Relaxed structures: Sc4SSe5

In Sc4SSe5, one Se atom in 15 (site 1 of 3) was replaced by P or Br. All runs used one cell of 30 atoms, in which the atoms and the lattice relaxed.

Sc4SSe5 (C2/m), relaxed in HSE12s:
{"group": "C2/m", "cell": {"a": 16.61, "b": 3.813, "c": 7.75, "beta": 104.09}, "sites": [["S", "2c", 0, 0, 0.5], ["Sc", "4i", 0.0028, 0.5, 0.7567], ["Sc", "4i", 0.1719, 0, 0.6022], ["Se", "2a", 0, 0, 0], ["Se", "4i", 0.1617, 0.5, 0.8288], ["Se", "4i", 0.1629, 0.5, 0.3488]]}

P substituting for Se (site 1 of 3) in Sc4SSe5 (C2/m), 1 in 15, relaxed in r2SCAN:
{"group": "P-1", "cell": {"a": 8.583, "b": 10.057, "c": 10.078, "alpha": 65.08, "beta": 85.66, "gamma": 64.89}, "sites": [["P", "1a", 0, 0, 0], ["S", "1g", 0, 0.5, 0.5], ["S", "2i", 0.3339, 0.1675, 0.8329], ["Sc", "2i", 0.001, 0.7592, 0.2448], ["Sc", "2i", 0.1033, 0.2954, 0.3636], ["Sc", "2i", 0.2312, 0.3722, 0.9704], ["Sc", "2i", 0.3247, 0.9153, 0.081], ["Sc", "2i", 0.3341, 0.4211, 0.5841], ["Sc", "2i", 0.4379, 0.9627, 0.6955], ["Se", "2i", 0.0989, 0.5556, 0.1169], ["Se", "2i", 0.1093, 0.0591, 0.6164], ["Se", "2i", 0.2244, 0.6065, 0.7184], ["Se", "2i", 0.2311, 0.1144, 0.214], ["Se", "2i", 0.3341, 0.6663, 0.3341], ["Se", "2i", 0.4329, 0.2213, 0.4509], ["Se", "2i", 0.4389, 0.7294, 0.9465]]}

P substituting for Se (site 1 of 3) in Sc4SSe5 (C2/m), 1 in 15, relaxed in PBEsol (doubtful: it relaxed to a cell whose proportions differ from the given one's by over 8%):
{"group": "P-1", "cell": {"a": 8.432, "b": 9.915, "c": 9.935, "alpha": 64.86, "beta": 85.65, "gamma": 64.96}, "sites": [["P", "1a", 0, 0, 0], ["S", "1g", 0, 0.5, 0.5], ["S", "2i", 0.3345, 0.1671, 0.8332], ["Sc", "2i", 0.0005, 0.2412, 0.7539], ["Sc", "2i", 0.1044, 0.2977, 0.3637], ["Sc", "2i", 0.2305, 0.3701, 0.9705], ["Sc", "2i", 0.3267, 0.9154, 0.0803], ["Sc", "2i", 0.3329, 0.4207, 0.5849], ["Sc", "2i", 0.4392, 0.9648, 0.6956], ["Se", "2i", 0.1036, 0.5578, 0.1142], ["Se", "2i", 0.1088, 0.0557, 0.6158], ["Se", "2i", 0.2254, 0.6097, 0.7187], ["Se", "2i", 0.2257, 0.1125, 0.2165], ["Se", "2i", 0.3338, 0.6664, 0.3339], ["Se", "2i", 0.4378, 0.726, 0.9459], ["Se", "2i", 0.438, 0.2234, 0.4482]]}

P substituting for Se (site 1 of 3) in Sc4SSe5 (C2/m), 1 in 15, relaxed in HSE06:
{"group": "P-1", "cell": {"a": 8.585, "b": 10.066, "c": 10.067, "alpha": 110.92, "beta": 94.43, "gamma": 115.16}, "sites": [["P", "1a", 0, 0, 0], ["S", "1h", 0.5, 0.5, 0.5], ["S", "2i", 0.498, 0.8322, 0.8328], ["Sc", "2i", 0.2404, 0.242, 0.2452], ["Sc", "2i", 0.2406, 0.9153, 0.9181], ["Sc", "2i", 0.2445, 0.5791, 0.5839], ["Sc", "2i", 0.3962, 0.6279, 0.9699], ["Sc", "2i", 0.3988, 0.2958, 0.636], ["Sc", "2i", 0.4012, 0.9634, 0.3044], ["Se", "2i", 0.0003, 0.6662, 0.6658], ["Se", "2i", 0.1687, 0.7311, 0.0532], ["Se", "2i", 0.169, 0.0599, 0.3823], ["Se", "2i", 0.1696, 0.3942, 0.7178], ["Se", "2i", 0.3463, 0.115, 0.7868], ["Se", "2i", 0.3464, 0.4443, 0.1171], ["Se", "2i", 0.3467, 0.7788, 0.4511]]}

P substituting for Se (site 1 of 3) in Sc4SSe5 (C2/m), 1 in 15, relaxed in HSE12s:
{"group": "P-1", "cell": {"a": 8.586, "b": 10.058, "c": 10.074, "alpha": 65.08, "beta": 85.71, "gamma": 64.84}, "sites": [["P", "1a", 0, 0, 0], ["S", "1g", 0, 0.5, 0.5], ["S", "2i", 0.3343, 0.1678, 0.8327], ["Sc", "2i", 0.0018, 0.758, 0.2453], ["Sc", "2i", 0.1022, 0.2949, 0.3641], ["Sc", "2i", 0.2325, 0.373, 0.9697], ["Sc", "2i", 0.3255, 0.915, 0.0821], ["Sc", "2i", 0.3348, 0.421, 0.5838], ["Sc", "2i", 0.437, 0.9624, 0.6959], ["Se", "2i", 0.0964, 0.5553, 0.118], ["Se", "2i", 0.1085, 0.0597, 0.6179], ["Se", "2i", 0.2252, 0.6061, 0.7176], ["Se", "2i", 0.2328, 0.1153, 0.2123], ["Se", "2i", 0.3342, 0.6661, 0.3342], ["Se", "2i", 0.4307, 0.2208, 0.452], ["Se", "2i", 0.4371, 0.7307, 0.9471]]}

Br substituting for Se (site 1 of 3) in Sc4SSe5 (C2/m), 1 in 15, relaxed in r2SCAN:
{"group": "P-1", "cell": {"a": 8.63, "b": 10.07, "c": 10.092, "alpha": 65.28, "beta": 85.85, "gamma": 64.8}, "sites": [["Br", "1a", 0, 0, 0], ["S", "1g", 0, 0.5, 0.5], ["S", "2i", 0.3312, 0.1677, 0.833], ["Sc", "2i", 0.0035, 0.7402, 0.264], ["Sc", "2i", 0.1046, 0.2927, 0.3608], ["Sc", "2i", 0.2291, 0.3735, 0.9701], ["Sc", "2i", 0.3372, 0.423, 0.5831], ["Sc", "2i", 0.3503, 0.9051, 0.0896], ["Sc", "2i", 0.4376, 0.9619, 0.6944], ["Se", "2i", 0.099, 0.5556, 0.1183], ["Se", "2i", 0.1085, 0.0623, 0.6159], ["Se", "2i", 0.2227, 0.607, 0.72], ["Se", "2i", 0.2329, 0.1119, 0.2134], ["Se", "2i", 0.3329, 0.6672, 0.333], ["Se", "2i", 0.432, 0.2209, 0.4511], ["Se", "2i", 0.4413, 0.7296, 0.9478]]}

Br substituting for Se (site 1 of 3) in Sc4SSe5 (C2/m), 1 in 15, relaxed in PBEsol (doubtful: it relaxed to a cell whose proportions differ from the given one's by over 8%):
{"group": "P-1", "cell": {"a": 8.497, "b": 9.937, "c": 9.945, "alpha": 65.14, "beta": 85.76, "gamma": 64.76}, "sites": [["Br", "1a", 0, 0, 0], ["S", "1g", 0, 0.5, 0.5], ["S", "2i", 0.3305, 0.1678, 0.8329], ["Sc", "2i", 0.0018, 0.7415, 0.2632], ["Sc", "2i", 0.1057, 0.2953, 0.3609], ["Sc", "2i", 0.2278, 0.3711, 0.9701], ["Sc", "2i", 0.335, 0.4227, 0.5842], ["Sc", "2i", 0.3498, 0.9066, 0.0877], ["Sc", "2i", 0.4387, 0.9642, 0.6944], ["Se", "2i", 0.1039, 0.5577, 0.116], ["Se", "2i", 0.1079, 0.0597, 0.6155], ["Se", "2i", 0.223, 0.6099, 0.7207], ["Se", "2i", 0.2284, 0.1098, 0.216], ["Se", "2i", 0.3331, 0.6673, 0.3332], ["Se", "2i", 0.4365, 0.223, 0.4486], ["Se", "2i", 0.441, 0.7269, 0.9474]]}

Br substituting for Se (site 1 of 3) in Sc4SSe5 (C2/m), 1 in 15, relaxed in HSE06:
{"group": "P-1", "cell": {"a": 8.634, "b": 10.079, "c": 10.08, "alpha": 110.91, "beta": 115.28, "gamma": 94.2}, "sites": [["Br", "1a", 0, 0, 0], ["S", "1h", 0.5, 0.5, 0.5], ["S", "2i", 0.4987, 0.167, 0.1677], ["Sc", "2i", 0.2398, 0.5827, 0.5771], ["Sc", "2i", 0.2559, 0.91, 0.9054], ["Sc", "2i", 0.2569, 0.2641, 0.2606], ["Sc", "2i", 0.3979, 0.6388, 0.2935], ["Sc", "2i", 0.3979, 0.9697, 0.6273], ["Sc", "2i", 0.4001, 0.3052, 0.9627], ["Se", "2i", 0.0001, 0.6671, 0.6674], ["Se", "2i", 0.1712, 0.7196, 0.394], ["Se", "2i", 0.1718, 0.3837, 0.0634], ["Se", "2i", 0.1719, 0.0518, 0.7307], ["Se", "2i", 0.3456, 0.787, 0.1122], ["Se", "2i", 0.346, 0.1186, 0.4446], ["Se", "2i", 0.3478, 0.4513, 0.7793]]}

Br substituting for Se (site 1 of 3) in Sc4SSe5 (C2/m), 1 in 15, relaxed in HSE12s:
{"group": "P-1", "cell": {"a": 8.63, "b": 10.069, "c": 10.085, "alpha": 65.26, "beta": 85.93, "gamma": 64.75}, "sites": [["Br", "1a", 0, 0, 0], ["S", "1g", 0, 0.5, 0.5], ["S", "2i", 0.3309, 0.1676, 0.8331], ["Sc", "2i", 0.0038, 0.7396, 0.2639], ["Sc", "2i", 0.1035, 0.2926, 0.3616], ["Sc", "2i", 0.2302, 0.3736, 0.9696], ["Sc", "2i", 0.3376, 0.4229, 0.5826], ["Sc", "2i", 0.3501, 0.9055, 0.09], ["Sc", "2i", 0.4366, 0.9618, 0.6951], ["Se", "2i", 0.0971, 0.5551, 0.1194], ["Se", "2i", 0.1078, 0.0629, 0.6166], ["Se", "2i", 0.2234, 0.6064, 0.7192], ["Se", "2i", 0.2348, 0.1126, 0.2122], ["Se", "2i", 0.3327, 0.6674, 0.3327], ["Se", "2i", 0.4301, 0.2204, 0.4522], ["Se", "2i", 0.4405, 0.7303, 0.9485]]}
